Relaxed structures: Mn3AlC

In Mn3AlC, the spins of the Mn atoms were started parallel, alternating in sign from one plane of Mn to the next, or absent. The atoms, the lattice and the sizes of the moments relaxed in each state.

Mn3AlC (Pm-3m), spins ferromagnetic, relaxed in PBE (GPAW):
{"group": "Pm-3m", "cell": {"a": 3.808}, "sites": [["Al", "1b", 0.5, 0.5, 0.5], ["C", "1a", 0, 0, 0], ["Mn", "3d", 0, 0, 0.5]]}

Mn3AlC (started in Pm-3m), spins alternating (111) planes, relaxed in PBE (GPAW):
{"group": "R-3m", "cell": {"a": 5.323, "c": 6.833}, "sites": [["Al", "3b", 0, 0, 0.5], ["C", "3a", 0, 0, 0], ["Mn", "9d", 0, 0.5, 0.5]]}

Mn3AlC (Pm-3m), no spin, relaxed in PBE (GPAW):
{"group": "Pm-3m", "cell": {"a": 3.783}, "sites": [["Al", "1b", 0.5, 0.5, 0.5], ["C", "1a", 0, 0, 0], ["Mn", "3d", 0, 0, 0.5]]}
